Relaxed structures: GaAl3N4

A uniaxial stress strained GaAl3N4 along [0001]. Positive strain is tensile. The atoms and the rest of the lattice relaxed, so that the only stress is the imposed one.

GaAl3N4 (P3m1), -1.2% uniaxial strain along [0001], relaxed in r2SCAN (VASP):
{"group": "P3m1", "cell": {"a": 3.133, "c": 9.953}, "sites": [["Al", "1a", 0, 0, 0.7492], ["Al", "1c", "2/3", "1/3", 0.5029], ["Al", "1c", "2/3", "1/3", 0.9953], ["Ga", "1a", 0, 0, 0.2499], ["N", "1a", 0, 0, 0.4469], ["N", "1a", 0, 0, 0.9386], ["N", "1c", "2/3", "1/3", 0.1848], ["N", "1c", "2/3", "1/3", 0.6924]]}

GaAl3N4 (P3m1), -1.2% uniaxial strain along [0001], relaxed in PBEsol (VASP):
{"group": "P3m1", "cell": {"a": 3.138, "c": 9.96}, "sites": [["Al", "1a", 0, 0, 0.7491], ["Al", "1c", "2/3", "1/3", 0.5023], ["Al", "1c", "2/3", "1/3", 0.9956], ["Ga", "1a", 0, 0, 0.25], ["N", "1a", 0, 0, 0.4463], ["N", "1a", 0, 0, 0.9389], ["N", "1c", "2/3", "1/3", 0.1856], ["N", "1c", "2/3", "1/3", 0.6922]]}

GaAl3N4 (P3m1), +1.2% uniaxial strain along [0001], relaxed in r2SCAN (VASP):
{"group": "P3m1", "cell": {"a": 3.118, "c": 10.195}, "sites": [["Al", "1a", 0, 0, 0.7505], ["Al", "1c", "2/3", "1/3", 0.5039], ["Al", "1c", "2/3", "1/3", 0.9968], ["Ga", "1a", 0, 0, 0.2512], ["N", "1a", 0, 0, 0.4455], ["N", "1a", 0, 0, 0.9375], ["N", "1c", "2/3", "1/3", 0.1836], ["N", "1c", "2/3", "1/3", 0.691]]}

GaAl3N4 (P3m1), +1.2% uniaxial strain along [0001], relaxed in PBEsol (VASP):
{"group": "P3m1", "cell": {"a": 3.123, "c": 10.202}, "sites": [["Al", "1a", 0, 0, 0.7504], ["Al", "1c", "2/3", "1/3", 0.5034], ["Al", "1c", "2/3", "1/3", 0.9971], ["Ga", "1a", 0, 0, 0.2513], ["N", "1a", 0, 0, 0.4448], ["N", "1a", 0, 0, 0.9377], ["N", "1c", "2/3", "1/3", 0.1844], ["N", "1c", "2/3", "1/3", 0.6908]]}

GaAl3N4 (P3m1), +2.4% uniaxial strain along [0001], relaxed in r2SCAN (VASP):
{"group": "P3m1", "cell": {"a": 3.112, "c": 10.316}, "sites": [["Al", "1a", 0, 0, 0.751], ["Al", "1c", "2/3", "1/3", 0.5043], ["Al", "1c", "2/3", "1/3", 0.9973], ["Ga", "1a", 0, 0, 0.2517], ["N", "1a", 0, 0, 0.445], ["N", "1a", 0, 0, 0.937], ["N", "1c", "2/3", "1/3", 0.1831], ["N", "1c", "2/3", "1/3", 0.6905]]}

GaAl3N4 (P3m1), +2.4% uniaxial strain along [0001], relaxed in PBEsol (VASP):
{"group": "P3m1", "cell": {"a": 3.116, "c": 10.323}, "sites": [["Al", "1a", 0, 0, 0.751], ["Al", "1c", "2/3", "1/3", 0.5039], ["Al", "1c", "2/3", "1/3", 0.9977], ["Ga", "1a", 0, 0, 0.2519], ["N", "1a", 0, 0, 0.4443], ["N", "1a", 0, 0, 0.9372], ["N", "1c", "2/3", "1/3", 0.1839], ["N", "1c", "2/3", "1/3", 0.6903]]}

GaAl3N4 (P3m1), +2.4% uniaxial strain along [0001], other dimensions held, relaxed in r2SCAN (VASP):
{"group": "P3m1", "cell": {"a": 3.125, "c": 10.316}, "sites": [["Al", "1a", 0, 0, 0.7508], ["Al", "1c", "2/3", "1/3", 0.5042], ["Al", "1c", "2/3", "1/3", 0.9972], ["Ga", "1a", 0, 0, 0.2516], ["N", "1a", 0, 0, 0.4452], ["N", "1a", 0, 0, 0.9372], ["N", "1c", "2/3", "1/3", 0.1833], ["N", "1c", "2/3", "1/3", 0.6906]]}

GaAl3N4 (P3m1), +2.4% uniaxial strain along [0001], other dimensions held, relaxed in PBEsol (VASP):
{"group": "P3m1", "cell": {"a": 3.13, "c": 10.323}, "sites": [["Al", "1a", 0, 0, 0.7508], ["Al", "1c", "2/3", "1/3", 0.5037], ["Al", "1c", "2/3", "1/3", 0.9975], ["Ga", "1a", 0, 0, 0.2516], ["N", "1a", 0, 0, 0.4445], ["N", "1a", 0, 0, 0.9374], ["N", "1c", "2/3", "1/3", 0.1841], ["N", "1c", "2/3", "1/3", 0.6905]]}
